Relaxed structures: Na2CO3

In Na2CO3, a fraction x of the Na atoms was replaced by Ag. Every composition used one cell of 12 atoms with 4 of these sites, and the atoms and the lattice relaxed.

Na2CO3 (P63/mmc), unstable to distortion according to a learned potential, relaxed in r2SCAN (VASP):
{"group": "P6_3/mmc", "cell": {"a": 5.217, "c": 6.096}, "sites": [["C", "2d", "1/3", "2/3", 0.75], ["Na", "2a", 0, 0, 0], ["Na", "2c", "1/3", "2/3", 0.25], ["O", "6h", 0.1905, 0.3809, 0.75]]}

Na2CO3 (P63/mmc), unstable to distortion according to a learned potential, relaxed in PBEsol+D3 (SIESTA):
{"group": "P6_3/mmc", "cell": {"a": 5.236, "c": 6.033}, "sites": [["C", "2d", "1/3", "2/3", 0.75], ["Na", "2a", 0, 0, 0], ["Na", "2c", "1/3", "2/3", 0.25], ["O", "6h", 0.19, 0.38, 0.75]]}

Na3AgC2O6 (P-6m2), unstable to distortion according to a learned potential, relaxed in PBE (GPAW):
{"group": "P-6m2", "cell": {"a": 5.259, "c": 6.489}, "sites": [["Ag", "1a", 0, 0, 0], ["C", "1b", 0, 0, 0.5], ["C", "1c", "1/3", "2/3", 0], ["Na", "1d", "1/3", "2/3", 0.5], ["Na", "2i", "2/3", "1/3", 0.2542], ["O", "3j", 0.0486, 0.5243, 0], ["O", "3k", 0.2851, 0.1425, 0.5]]}

Na3AgC2O6 (P-6m2), unstable to distortion according to a learned potential, relaxed in PBEsol+D3 (SIESTA):
{"group": "P-6m2", "cell": {"a": 5.217, "c": 6.082}, "sites": [["Ag", "1a", 0, 0, 0], ["C", "1b", 0, 0, 0.5], ["C", "1c", "1/3", "2/3", 0], ["Na", "1d", "1/3", "2/3", 0.5], ["Na", "2i", "2/3", "1/3", 0.253], ["O", "3j", 0.0459, 0.5229, 0], ["O", "3k", 0.2879, 0.1439, 0.5]]}

NaAgCO3 (P63/mmc), unstable to distortion according to a learned potential, relaxed in PBE (GPAW):
{"group": "P6_3/mmc", "cell": {"a": 5.247, "c": 6.617}, "sites": [["Ag", "2c", "1/3", "2/3", 0.25], ["C", "2d", "1/3", "2/3", 0.75], ["Na", "2a", 0, 0, 0], ["O", "6h", 0.1906, 0.3812, 0.75]]}

NaAgCO3 (P63/mmc), unstable to distortion according to a learned potential, relaxed in PBEsol+D3 (SIESTA):
{"group": "P6_3/mmc", "cell": {"a": 5.201, "c": 6.119}, "sites": [["Ag", "2c", "1/3", "2/3", 0.25], ["C", "2d", "1/3", "2/3", 0.75], ["Na", "2a", 0, 0, 0], ["O", "6h", 0.1891, 0.3782, 0.75]]}

NaAg3C2O6 (P-3m1), unstable to distortion according to a learned potential, relaxed in PBE (GPAW):
{"group": "P-3m1", "cell": {"a": 5.221, "c": 6.958}, "sites": [["Ag", "1a", 0, 0, 0], ["Ag", "2d", "1/3", "2/3", 0.2415], ["C", "2d", "1/3", "2/3", 0.7381], ["Na", "1b", 0, 0, 0.5], ["O", "6i", 0.1899, 0.3798, 0.737]]}

NaAg3C2O6 (P-3m1), unstable to distortion according to a learned potential, relaxed in PBEsol+D3 (SIESTA):
{"group": "P-3m1", "cell": {"a": 5.159, "c": 6.559}, "sites": [["Ag", "1a", 0, 0, 0], ["Ag", "2d", "1/3", "2/3", 0.228], ["C", "2d", "1/3", "2/3", 0.7384], ["Na", "1b", 0, 0, 0.5], ["O", "6i", 0.1878, 0.3757, 0.7373]]}

Ag2CO3 (P63/mmc), unstable to distortion according to a learned potential, relaxed in r2SCAN (VASP):
{"group": "P6_3/mmc", "cell": {"a": 5.142, "c": 7.093}, "sites": [["Ag", "2a", 0, 0, 0], ["Ag", "2c", "1/3", "2/3", 0.25], ["C", "2d", "1/3", "2/3", 0.75], ["O", "6h", 0.1882, 0.3765, 0.75]]}

Ag2CO3 (P63/mmc), unstable to distortion according to a learned potential, relaxed in PBE (GPAW):
{"group": "P6_3/mmc", "cell": {"a": 5.199, "c": 7.329}, "sites": [["Ag", "2a", 0, 0, 0], ["Ag", "2c", "1/3", "2/3", 0.25], ["C", "2d", "1/3", "2/3", 0.75], ["O", "6h", 0.1892, 0.3783, 0.75]]}

Ag2CO3 (P63/mmc), unstable to distortion according to a learned potential, relaxed in PBEsol+D3 (SIESTA):
{"group": "P6_3/mmc", "cell": {"a": 5.123, "c": 6.96}, "sites": [["Ag", "2a", 0, 0, 0], ["Ag", "2c", "1/3", "2/3", 0.25], ["C", "2d", "1/3", "2/3", 0.75], ["O", "6h", 0.1866, 0.3731, 0.75]]}
